Relaxed structures: TaNbN2

In TaNbN2, every N atom was replaced by C or P. Each began in the structure of TaNbN2, and the atoms and the lattice relaxed within its symmetry.

TaNbC2 (Imm2), held on the lattice of TaNbN2, relaxed in PBE (VASP):
{"group": "Imm2", "cell": {"a": 2.956, "b": 5.782, "c": 5.119}, "sites": [["C", "4d", 0, 0.2497, 0.3333], ["Nb", "2a", 0, 0, 0.6673], ["Ta", "2b", 0, 0.5, 0.6661]]}
